Hexagonal Ca2Ni12As7 from first principles

The starting structure is Materials Project mp-1191589.

Method
VASP relaxed the atoms and the lattice in PBE, with PBE PAW potentials (Ca_pv, Ni_pv, As), a 520 eV cutoff, Gaussian smearing of 0.1 eV and 3×3×7 k-points along the computed cell's own vectors. The spins are collinear and spin–orbit coupling is left out, so no moment has an orbital part. An atom's moment is the part within a sphere round it, so the atoms' moments needn't add up to the cell's.

Computing times, on virtual CPUs of a shared server
Method | k-points | Work | Runs | Total CPU time
PBE (VASP) | 3×3×7 | 1 cell of 21 atoms, relaxed | 4 | 2.8 h
A total includes any relaxation, mostly from another method's geometry, and further runs for band edges, spin states, other properties or references, whose cells and meshes can differ.

The PBE formation energy is against the pure elements, each relaxed by the same method, and has no fitted corrections. In a test on known compounds, such values lay typically 0.05 eV per atom from measured enthalpies, and over 0.18 in one case of ten. It doesn't show whether the crystal is stable against other compounds.

Structure
The crystal is hexagonal, P-6 (No. 174), with a = 9.394 Å, c = 3.828 Å. These and the sites are of the conventional cell, and the computed one has 21 atoms.

Element | Site | Position | Spin moment in PBE (μB)
Ca | 1a | 0, 0, 0 | 0.00
Ca | 1f | 2/3, 1/3, 1/2 | 0.00
Ni | 3j | 0.3879, 0.2849, 0 | 0.00
Ni | 3j | 0.1808, 0.3871, 0 | 0.00
Ni | 3k | 0.2857, 0.0425, 1/2 | 0.00
Ni | 3k | 0.1259, 0.5722, 1/2 | 0.00
As | 3j | 0.4506, 0.0713, 0 | 0.00
As | 3k | 0.2262, 0.2614, 1/2 | 0.00
As | 1c | 1/3, 2/3, 0 | 0.00

Results
Net spin moment of the 21-atom cell: PBE gives 0.00 μB
Formation energy: PBE gives −0.470 eV/atom
Volume: PBE gives 13.93 Å³ per atom

In PBE the state given has no atom with a moment of 0.1 μB or more, and no gap or one of under 0.1 eV. Its spins started with sizes of 1.5 μB on Ni. The crystal was first relaxed from a start with parallel spins, and two other patterns of signs were then tried at that geometry. Both ended with much the same moments as the first. An order that wasn't tried may lie lower. The relaxation kept the symmetry of the atoms and their starting spins. Any distortions of under 0.02 Å were then averaged out.